Relaxed structures: TiCd

In TiCd, every Cd atom was replaced by Li or Ag. Each began in the structure of TiCd, and the atoms and the lattice relaxed within its symmetry.

TiCd (P4/nmm), relaxed in PBEsol (VASP):
{"group": "P4/nmm", "origin": 2, "cell": {"a": 2.867, "c": 8.875}, "sites": [["Cd", "2c", 0.25, 0.25, 0.8668], ["Ti", "2c", 0.25, 0.25, 0.3905]]}

TiCd (P4/nmm), relaxed in WC (SIESTA):
{"group": "P4/nmm", "origin": 2, "cell": {"a": 2.862, "c": 8.813}, "sites": [["Cd", "2c", 0.25, 0.25, 0.8673], ["Ti", "2c", 0.25, 0.25, 0.3893]]}

TiLi (P4/nmm), relaxed in PBEsol (VASP) (doubtful):
{"group": "P4/nmm", "origin": 2, "cell": {"a": 2.801, "c": 9.126}, "sites": [["Li", "2c", 0.25, 0.25, 0.8685], ["Ti", "2c", 0.25, 0.25, 0.3978]]}

TiLi (P4/nmm), relaxed in r2SCAN (VASP):
{"group": "P4/nmm", "origin": 2, "cell": {"a": 2.834, "c": 9.272}, "sites": [["Li", "2c", 0.25, 0.25, 0.8669], ["Ti", "2c", 0.25, 0.25, 0.3987]]}

TiLi (P4/nmm), relaxed in WC (SIESTA):
{"group": "P4/nmm", "origin": 2, "cell": {"a": 2.795, "c": 9.136}, "sites": [["Li", "2c", 0.25, 0.25, 0.8695], ["Ti", "2c", 0.25, 0.25, 0.3967]]}

TiAg (P4/nmm), relaxed in WC (SIESTA):
{"group": "P4/nmm", "origin": 2, "cell": {"a": 2.874, "c": 8.057}, "sites": [["Ag", "2c", 0.25, 0.25, 0.8727], ["Ti", "2c", 0.25, 0.25, 0.3837]]}

TiAg (P4/nmm), held on the lattice of TiCd, relaxed in PBEsol (VASP):
{"group": "P4/nmm", "origin": 2, "cell": {"a": 2.866, "c": 8.877}, "sites": [["Ag", "2c", 0.25, 0.25, 0.8694], ["Ti", "2c", 0.25, 0.25, 0.3892]]}

TiAg (P4/nmm), held on the lattice of TiCd, relaxed in r2SCAN (VASP):
{"group": "P4/nmm", "origin": 2, "cell": {"a": 2.894, "c": 8.985}, "sites": [["Ag", "2c", 0.25, 0.25, 0.8672], ["Ti", "2c", 0.25, 0.25, 0.3906]]}

TiAg (P4/nmm), held on the lattice of TiCd, relaxed in WC (SIESTA):
{"group": "P4/nmm", "origin": 2, "cell": {"a": 2.863, "c": 8.813}, "sites": [["Ag", "2c", 0.25, 0.25, 0.8711], ["Ti", "2c", 0.25, 0.25, 0.3881]]}
